Relaxed structures: Sr2RuO4

Biaxial strain was applied to Sr2RuO4 in the (001) plane. Positive strain is tensile. The atoms and the rest of the lattice relaxed, so that the only stress is the imposed one.

Sr2RuO4 (I4/mmm), -2.4% biaxial strain in the (001) plane, relaxed in PBE (VASP):
{"group": "I4/mmm", "cell": {"a": 3.789, "c": 13.112}, "sites": [["O", "4c", 0, 0.5, 0], ["O", "4e", 0, 0, 0.1619], ["Ru", "2a", 0, 0, 0], ["Sr", "4e", 0, 0, 0.3513]]}

Sr2RuO4 (I4/mmm), -2.4% biaxial strain in the (001) plane, other dimensions held, relaxed in PBE (VASP):
{"group": "I4/mmm", "cell": {"a": 3.789, "c": 12.921}, "sites": [["O", "4c", 0, 0.5, 0], ["O", "4e", 0, 0, 0.1628], ["Ru", "2a", 0, 0, 0], ["Sr", "4e", 0, 0, 0.3513]]}
